Computed properties of Au4Se4IBr3 (P1)

This crystal was built from AuSCl (P-1) by replacing S by Se, then replacing 75% of the Cl by Br in an ordered pattern, then replacing Cl by I.

How was it computed?
Our DFT code relaxed the cell in r2SCAN, with our DFT code's soft PAW datasets, plane waves to 500 eV, Gaussian smearing of 0.02 eV. That geometry also served for the hybrid HSE06 (our DFT code). A copy was also relaxed with PBEsol (our DFT code).

Computing times, on virtual CPUs of a shared AMD EPYC server
Method | k-points | One run
r2SCAN (our DFT code) | 4×4×3 | 4.1 min on 1 CPU
PBEsol (our DFT code) | 4×4×3 | 2.6 min on 1 CPU
MS2 (GPAW) | 4×4×3 | not given
DD-PBE0 (our DFT code) | 3×2×2 | 66 s on 2 CPUs
HSE06 (our DFT code) | 3×3×2 | 2.2 min on 2 CPUs
One run is the wall time to compute the 12-atom cell from scratch, at fixed geometry with those k-points, plus any analysis of its bands, orbitals and charges, which differs between methods. One run of DD-PBE0 (our DFT code) leaves out the run for its permittivity. Semilocal runs correct the energies, forces and stresses of HSE06 (our DFT code) for a coarse k-mesh, and a single run's time leaves them out.

Spin-orbit coupling is left out of the properties listed below, though the crystal holds I. The formation energy's elemental references include the Br2 molecule and the I2 molecule. The HSE06 k-mesh is coarse, which can put its gap about 0.05 eV off.

Where are the atoms?
Triclinic, P1 (No. 1), with a = 6.139 Å, b = 7.632 Å, c = 8.083 Å, α = 84.6°, β = 81.3°, γ = 73.6°
Se (0.340, 0.130, 0.974), (0.837, 0.626, 0.477), (0.662, 0.872, 0.024), (0.162, 0.368, 0.526)
Br (0.791, 0.325, 0.974), (0.211, 0.675, 0.023), (0.713, 0.168, 0.526)
I (0.282, 0.843, 0.475)
Au (0.001, 0.000, 0.998), (0.501, 0.495, 0.502), (0.251, 0.249, 0.250), (0.749, 0.749, 0.751)

What does the calculation predict?
Property | Method and value
Band gap (eV) | r2SCAN gives 0.61, HSE06 gives 1.09, PBEsol gives 0.34
Formation energy (eV/atom) | r2SCAN gives −0.218, PBEsol gives −0.160
Volume per atom (Å³) | r2SCAN gives 29.87, PBEsol gives 28.11
Bulk modulus (GPa) | PBEsol gives 19

In r2SCAN the gap is indirect; the conduction edge is mainly Br p, Se p and Au d.

What is known of its stability?
At 0 K, r2SCAN finds a vibration that is very soft or unstable, though PBEsol in the program VASP finds no imaginary vibration at the zone centre.